HoMn4As2 (P42/mnm)

The starting structure is that of ZrFe4P2 (P42/mnm), with Zr replaced by Ho, Fe replaced by Mn, and P replaced by As.

VASP relaxed the atoms and the lattice in PBE, with PBE PAW potentials (Mn_pv, As, Ho_3), a 520 eV cutoff, Gaussian smearing of 0.1 eV and 4×4×7 k-points along the computed cell's own vectors. The spins are collinear and spin–orbit coupling is left out, so no moment has an orbital part. An atom's moment is the part within a sphere round it, so the atoms' moments needn't add up to the cell's. In a test, such moments on V to Ni lay typically 0.2 to 0.4 μB from measured ordered moments. In a test, a search of spin orders like the one below ended with antiparallel spins for three in four known antiferromagnets, and with parallel ones for seven in eight ferromagnets.

Computing times, on virtual CPUs of a shared Intel Xeon server
Method | k-points | Work | Runs | Total CPU time
PBE (VASP) | 4×4×7 | 1 cell of 14 atoms, relaxed | 11 | 27 h
A total includes any relaxation, mostly from another method's geometry, and further runs for band edges, spin states, other properties or references, whose cells and meshes can differ.

The 4f electrons of Ho are frozen in the core, as in Ho³⁺, so no computed moment includes theirs. By Hund's rules the free ion has 10 μB, from spin and orbit together, and a crystal's field can lower that. The PBE formation energy is against the pure elements, each relaxed by the same method, and has no fitted corrections. In a test on known compounds, such values lay typically 0.05 eV per atom from measured enthalpies, and over 0.18 in one case of ten. It doesn't show whether the crystal is stable against other compounds.

The crystal is tetragonal (P42/mnm). Its 14-atom cell in JSON:
{"lattice_angstrom": [[7.3478, 0.0, 0.0], [0.0, 7.3478, 0.0], [0.0, 0.0, 3.8213]], "species": ["Mn", "Mn", "Mn", "Mn", "Mn", "Mn", "Mn", "Mn", "As", "As", "As", "As", "Ho", "Ho"], "fractional": [[0.5837, 0.1443, 0.5], [0.4163, 0.8557, 0.5], [0.0837, 0.3557, 0.0], [0.9163, 0.6443, 0.0], [0.1443, 0.5837, 0.5], [0.8557, 0.4163, 0.5], [0.3557, 0.0837, 0.0], [0.6443, 0.9163, 0.0], [0.715, 0.715, 0.5], [0.285, 0.285, 0.5], [0.215, 0.785, 0.0], [0.785, 0.215, 0.0], [0.5, 0.5, 0.0], [0.0, 0.0, 0.5]]}

Spin moments in μB, without the 4f electrons of Ho, in the same order of atoms:
PBE: 1.90 1.90 1.90 1.90 −1.90 −1.90 −1.90 −1.90 0.00 0.00 0.00 0.00 0.00 0.00

Net spin moment of the 14-atom cell, without the 4f electrons of Ho: PBE gives 0.00 μB
Formation energy: PBE gives −0.424 eV/atom
Volume: PBE gives 14.74 Å³ per atom

In PBE the state given has antiparallel spins that cancel, and no gap or one of under 0.1 eV. Its spins started with sizes of 4 μB on Mn. The crystal was first relaxed from a start with parallel spins, and one other pattern of signs was then tried at that geometry. That lay 32 meV per atom of Mn below the first state, so it was relaxed in its turn and is the one given. The first had parallel spins, with a net moment of 11.55 μB for this cell. An order that wasn't tried may lie lower. The relaxation kept the symmetry of the atoms and their starting spins. Any distortions of under 0.02 Å were then averaged out.